Crystal record: RhCuAg2 (P4/mmm)

This crystal was derived from RhCuAl2 (P4/mmm; itself made from AlCu by substitution) by replacing Al by Ag.

The geometry is from PBEsol (420 eV cutoff) under symmetry constraints. Values from the machine-learned potential PET-OMat-S follow a separate relaxation.

Computing times, on virtual CPUs of a shared Intel Xeon (Granite Rapids) server
Method | k-points | One run
PBEsol | 13×13×7 | 2 min on 1 CPU
PET-OMat-S | n/a | 1 s on 1 CPU
One run is the wall time to compute the 4-atom cell from scratch, at fixed geometry with those k-points, plus any analysis of its bands, orbitals and charges, which differs between methods.

The cell's proportions changed by 44% as it relaxed. The plasma energy is the unscreened one, from the bands' slopes on the Fermi surface, which was sampled on a fine grid of its own, and not on the k-mesh. It is not the plasmon's energy, which is shifted by transitions between bands. Among metals that have been measured, Drude fits to optical data mostly come within 10% of such values for simple and noble metals. They are up to about 40% lower for transition metals and their compounds, and lower still for strongly correlated ones. The mean over directions is a root mean square. The spins were started parallel, and another order may lie lower.

The crystal is tetragonal (P4/mmm). Its primitive cell in extended XYZ format, in Å:
4
Lattice="2.7173 0 0 0 2.7173 0 0 0 7.8673" pbc="T T T"
Ag 0 0 5.988
Ag 0 0 1.879
Cu 1.359 1.359 0
Rh 1.359 1.359 3.934

At 0 K, PBEsol finds no imaginary vibration at the zone centre. In PBEsol it is unstable against its elements.

Formation energy (eV/atom): PBEsol gives 0.217, PET-OMat-S gives 0.203
Spin moment per atom (μB): PBEsol gives 0.10
Volume per atom (Å³): PBEsol gives 14.52, PET-OMat-S gives 15.31
Drude plasma energy (mean over directions), in eV: PBEsol gives 5.92

It has no band gap in PBEsol, and the states at the Fermi level are mainly Rh d.